Crystal record: BaAu2Ga2 (P4/nmm)

The starting structure is a calculated one from the Alexandria database (agm002150966).

The geometry is from r2SCAN (VASP, 520 eV cutoff) under symmetry constraints. Single-point runs followed with the hybrid HSE06 (VASP). Values from PBEsol (VASP) and the machine-learned potential MACE-MPA-0 follow a separate relaxation.

Computing times, on virtual CPUs of a shared Intel Xeon server
Method | k-points | One run
r2SCAN (VASP) | 7×7×3 | 4.1 min on 2 CPUs
PBEsol (VASP) | 7×7×3 | 2 min on 2 CPUs
OFR2 (VASP) | 7×7×3 | 7.7 min on 2 CPUs
rSCAN (VASP) | 7×7×3 | 4.2 min on 2 CPUs
HSE06 (VASP) | 8×8×4 | 78 min on 16 CPUs
MACE-MPA-0 | n/a | under 1 s on 1 CPU
One run is the wall time to compute the 10-atom cell from scratch, at fixed geometry with those k-points, plus any analysis of its bands, orbitals and charges, which differs between methods. HSE06 (VASP) takes its exact exchange from every second k-point along each axis.

Optical values are for the mean permittivity over polarisations, from direct transitions, broadened by 0.1 eV or more, and lack excitons, local fields and phonons. They have a k-mesh of their own (10×10×4), which can leave them a few per cent off. Free electrons have Gaussian fillings of 0.2 eV here, and an assumed damping of 0.1 eV. In tests on known metals, the reflectance of orange or red light was typically 5 points off, but up to 30 in coloured ones such as copper and gold. In tests on known crystals, the index and extinction at 193 nm were typically 0.1 off, and at times 0.6. HSE06 tends to make a metal's bands too wide and its moments too large, so a GGA is often nearer to measurement. The density of states is a broadened average over interpolated bands, and can be 20% or more from the value at the Fermi level itself.

Formation energy (eV/atom): r2SCAN gives −0.632, PBEsol gives −0.598, MACE-MPA-0 gives −0.586
Volume per atom (Å³): r2SCAN gives 22.80, PBEsol gives 22.08, MACE-MPA-0 gives 23.68
Reflectance at 589 nm (%): r2SCAN gives 66.9, PBEsol gives 66.9
Refractive index at 589 nm: r2SCAN gives 2.13, PBEsol gives 1.95
Extinction coefficient at 193 nm: r2SCAN gives 1.91, PBEsol gives 1.86
Bulk modulus (GPa): MACE-MPA-0 gives 55
Density of states within 0.4 eV of E_F (states/eV per atom): r2SCAN gives 0.52, HSE06 gives 0.46, PBEsol gives 0.54

It has no band gap in r2SCAN. It has none in HSE06 either.

At 0 K, MACE-MPA-0 finds no imaginary vibration in a supercell of 40 atoms.

The crystal is tetragonal (P4/nmm). Its primitive cell in POSCAR format:
BaAu2Ga2
1.0
4.6625 0 0
0 4.6625 0
0 0 10.4898
Ga Ba Au
4 2 4
Direct
0 0 0.5
0.5 0.5 0.5
0.5 0 0.879
0 0.5 0.121
0.5 0 0.2524
0 0.5 0.7476
0 0 0
0.5 0.5 0
0.5 0 0.6249
0 0.5 0.3751